Trigonal Ta5W3C8 from first principles

This crystal was derived from Ta5Nb3C8 (R-3m; itself made from TaC by substitution) by replacing Nb by W.

The geometry is from PBEsol (420 eV cutoff) under symmetry constraints. Values from the machine-learned potential MACE-MPA-0 follow a separate relaxation.

Computing times, on virtual CPUs of a shared Intel Xeon (Granite Rapids) server
Method | k-points | One run
PBEsol | 11×11×11 | 5.5 min on 1 CPU
r2SCAN | 11×11×11 | 3.3 min on 2 CPUs
MACE-MPA-0 | n/a | under 1 s on 1 CPU
One run is the wall time to compute the 16-atom cell from scratch, at fixed geometry with those k-points, plus any analysis of its bands, orbitals and charges, which differs between methods.

A machine-learned potential finds that this structure, once disturbed, distorts and gains at least 10 meV per atom. The density of states is a broadened average over interpolated bands, and can be 20% or more from the value at the Fermi level itself. The formation energy's elemental references include diamond-cubic C.

Formation energy (eV/atom): PBEsol gives −0.362, MACE-MPA-0 gives −0.321
Volume per atom (Å³): PBEsol gives 10.66, MACE-MPA-0 gives 10.91
Density of states within 0.4 eV of E_F (states/eV per atom): PBEsol gives 0.36

It has no band gap in PBEsol, and the states at the Fermi level are mainly Ta d, W d and C p.

At 0 K, MACE-MPA-0 finds it unstable, with imaginary vibration at the zone centre (down to 57i cm⁻¹).

The crystal is trigonal, R-3m (No. 166, hexagonal axes), with a = 3.114 Å, c = 60.953 Å. Its sites are C 6c (0, 0, 0.3130), 6c (0, 0, 0.0626), 6c (0, 0, 0.4383), 6c (0, 0, 0.1876); W 3a (0, 0, 0), 6c (0, 0, 0.1254); Ta 6c (0, 0, 0.3748), 6c (0, 0, 0.2496), 3b (0, 0, 1/2).